Relaxed structures: Sn3GeSi2N8

One point defect at a time was put into Sn3GeSi2N8: N vacancy (site 4 of 8); Sn-on-Si antisite (site 1 of 2); Si vacancy (site 2 of 2). The perfect cell has 28 atoms. Its lattice was held, and the atoms relaxed.

A neutral N vacancy (site 4 of 8) in Sn3GeSi2N8 (Pm), 28-atom cell, relaxed in PBE (VASP):
27
Lattice="0 -6.4084 0 8.3657 0 0.0159 -4.169 3.2042 7.3273" pbc="T T T"
N 2.762 -4.806 0.117
Sn 5.499 -4.806 1.041
Sn 5.617 -1.602 1.02
Si 2.495 -4.806 1.849
N -1.197 -4.806 2.206
N 1.728 -3.177 2.259
N 1.728 -0.028 2.259
N 4.085 -4.806 2.532
N -1.337 -1.602 2.452
N 4.141 -1.602 2.494
Si 2.444 -1.602 2.709
Sn -0.262 -3.216 2.94
Sn -0.262 0.012 2.94
Ge 4.579 -1.602 4.33
Ge 4.354 1.602 4.377
N 2.515 -1.602 4.659
N 0.095 -3.183 4.933
N 0.095 -0.021 4.933
N 5.224 -3.222 4.959
N 5.224 0.018 4.959
N 2.55 1.602 4.998
Si 1.728 -3.249 5.42
Si 1.728 0.045 5.42
Sn -1.495 -3.364 6.321
Sn -1.495 0.16 6.321
N 1.723 -3.182 7.156
N 1.723 -0.023 7.156

A neutral Sn-on-Si antisite (site 1 of 2) in Sn3GeSi2N8 (Pm), 28-atom cell, relaxed in PBE (VASP):
28
Lattice="0 -6.4084 0 8.3657 0 0.0159 -4.169 3.2042 7.3273" pbc="T T T"
N 3.061 -4.806 0.008
N 2.952 -1.602 0.097
Sn 5.631 -4.806 1.036
Sn 5.432 -1.602 1.106
Si 2.422 -1.602 1.793
Sn 2.418 -4.806 1.966
N 1.494 -3.01 2.077
N 1.494 -0.194 2.077
N -1.081 -4.806 2.204
N 4.32 -4.806 2.617
N 3.977 -1.602 2.564
N 6.81 -1.602 2.658
Sn -0.326 -3.149 2.965
Sn -0.326 -0.055 2.965
Ge 4.347 -1.602 4.397
Ge 4.414 1.602 4.453
N 0.169 -3.236 4.926
N 0.169 0.032 4.926
N 5.196 -3.195 5.042
N 5.196 -0.01 5.042
N 2.572 1.602 4.954
N 2.576 -1.602 5.09
Si 1.797 -3.207 5.514
Si 1.797 0.003 5.514
Sn -1.436 -3.206 6.175
Sn -1.436 0.002 6.175
N 1.74 0.044 7.241
N 1.74 3.16 7.241

A neutral Si vacancy (site 2 of 2) in Sn3GeSi2N8 (Pm), 28-atom cell, spin-polarized, relaxed in PBE (VASP):
27
Lattice="0 -6.4084 0 8.3657 0 0.0159 -4.169 3.2042 7.3273" pbc="T T T"
N 2.589 -4.831 0.079
N 2.589 -1.577 0.079
Sn 5.622 -4.776 1.127
Sn 5.622 -1.633 1.127
Si 2.479 -4.815 1.813
Si 2.479 -1.593 1.813
N 1.734 -3.204 2.145
N 1.742 0 2.258
N -1.175 -4.856 2.421
N -1.175 -1.552 2.421
N 4.074 -4.819 2.474
N 4.074 -1.589 2.474
Sn -0.175 -3.204 2.895
Sn -0.119 0 3.144
Ge 4.359 -1.644 4.302
Ge 4.359 1.644 4.302
N 5.362 -3.204 4.768
N 0.158 -3.204 4.912
N 5.085 0 4.894
N 2.698 -1.901 5.041
N 2.698 1.901 5.041
N 0.072 0 5.203
Si 1.749 -3.204 5.603
Sn -1.466 -3.204 6.159
Sn -1.726 0 6.237
N 1.83 0 7.208
N 1.428 -3.204 7.29
